Relaxed structures: TiSe2

One point defect at a time was put into strained TiSe2: Se vacancy; Cu interstitial; Li interstitial. The perfect cell has 27 atoms. Its lattice was held, and the atoms relaxed.

A neutral Se vacancy in TiSe2 (P-3m1), under -3.6% of biaxial strain in the (0001) plane, 27-atom cell, relaxed in PBE+D3(BJ) (GPAW):
{"group": "R3m", "cell": {"a": 10.069, "c": 17.941}, "sites": [["Se", "3a", 0, 0, 0.1303], ["Se", "3a", 0, 0, 0.4662], ["Se", "9b", 0.2146, 0.1073, 0.3135], ["Se", "9b", 0.2189, 0.1095, 0.9773], ["Se", "9b", 0.2214, 0.1107, 0.6436], ["Se", "18c", 0.0027, 0.327, 0.7988], ["Ti", "9b", 0.0917, 0.5459, 0.5627], ["Ti", "9b", 0.1089, 0.5544, 0.2212], ["Ti", "9b", 0.1094, 0.5547, 0.8854]]}

A neutral Cu interstitial in TiSe2 (P-3m1), under -3.6% of biaxial strain in the (0001) plane, 27-atom cell, relaxed in PBE+D3(BJ) (GPAW):
{"group": "R-3m", "cell": {"a": 10.069, "c": 17.941}, "sites": [["Cu", "3b", 0, 0, 0.5], ["Se", "18h", 0.1008, 0.5504, 0.0888], ["Se", "18h", 0.1103, 0.2205, 0.0906], ["Se", "18h", 0.1106, 0.2212, 0.7556], ["Ti", "3a", 0, 0, 0], ["Ti", "6c", 0, 0, 0.3345], ["Ti", "18f", 0, 0.3286, 0]]}

A neutral Li interstitial in TiSe2 (P-3m1), under -3.6% of biaxial strain in the (0001) plane, 27-atom cell, relaxed in PBE+D3(BJ) (GPAW):
{"group": "R-3m", "cell": {"a": 10.069, "c": 17.941}, "sites": [["Li", "3b", 0, 0, 0.5], ["Se", "18h", 0.1049, 0.5525, 0.0877], ["Se", "18h", 0.1105, 0.221, 0.0905], ["Se", "18h", 0.1107, 0.5554, 0.4231], ["Ti", "3a", 0, 0, 0], ["Ti", "6c", 0, 0, 0.332], ["Ti", "18f", 0, 0.3293, 0]]}
